Crystal record: Cd2SiGeN4 (P2221)

This crystal was built from CdSiN2 (I-42d) by making a 2 + 2 superlattice of Si and Ge (001) planes (on the ordered crystal's own axes).

Method
HSE06: hybrid DFT (VASP), gave the structure
r2SCAN: meta-GGA DFT (VASP), relaxed for itself
PET-OMAD-S: machine-learned potential, relaxed for itself

Computing times, on virtual CPUs of a shared Intel Xeon server
Method | k-points | One run
HSE06 (VASP) | 3×3×2 | 5.1 min on 12 CPUs
r2SCAN (VASP) | 5×5×3 | 4.1 min on 2 CPUs
LAK (VASP) | 5×5×3 | 3.3 min on 2 CPUs
TM (VASP) | 5×5×3 | 2.8 min on 2 CPUs
RS-DDH (VASP) | 3×3×2 | 2.2 min on 16 CPUs
PET-OMAD-S | n/a | under 1 s on 1 CPU
One run is the wall time to compute the 16-atom cell from scratch, at fixed geometry with those k-points, plus any analysis of its bands, orbitals and charges, which differs between methods. One run of RS-DDH (VASP) leaves out the run for its permittivity. Semilocal runs correct the energies, forces and stresses of HSE06 (VASP) for a coarse k-mesh, and a single run's time leaves them out.

The HSE06 k-mesh is coarse, which can put its gap about 0.05 eV off.

Structure
The crystal is orthorhombic (P2221). Its primitive cell in POSCAR format:
Cd2SiGeN4
1.0
0 -4.8455 0
-4.8531 0 0
0 0 -8.4216
N Ge Si Cd
8 2 2 4
Direct
0.75 0.1797 0.625
0.25 0.658 0.125
0.3317 0.2569 0.8861
0.8317 0.7431 0.3639
0.25 0.8203 0.625
0.75 0.342 0.125
0.6683 0.7431 0.8861
0.1683 0.2569 0.3639
0.5 0 0.7554
0 0 0.4946
0 0.5 0.2445
0.5 0.5 0.0055
0 0.5 0.7572
0.5 0 0.243
0 0 0.007
0.5 0.5 0.4928

Cd has 4 N at 2.26 to 2.28 Å; Si has 4 N at 1.75 Å; Ge has 4 N at 1.85 Å.

Properties
Property | Method and value
Band gap (eV) | HSE06 gives 2.59, r2SCAN gives 1.69
Formation energy (eV/atom) | HSE06 gives −0.330, r2SCAN gives −0.432, PET-OMAD-S gives −0.390
Volume per atom (Å³) | HSE06 gives 12.38, r2SCAN gives 12.46, PET-OMAD-S gives 12.36
Bulk modulus (GPa) | PET-OMAD-S gives 167
Harmonic-mean electron mass (m_e) | r2SCAN gives 0.221

In HSE06 the gap is indirect; the conduction edge is mainly N s and Cd s.

Stability
At 0 K, PET-OMAD-S finds no imaginary vibration in a supercell of 64 atoms.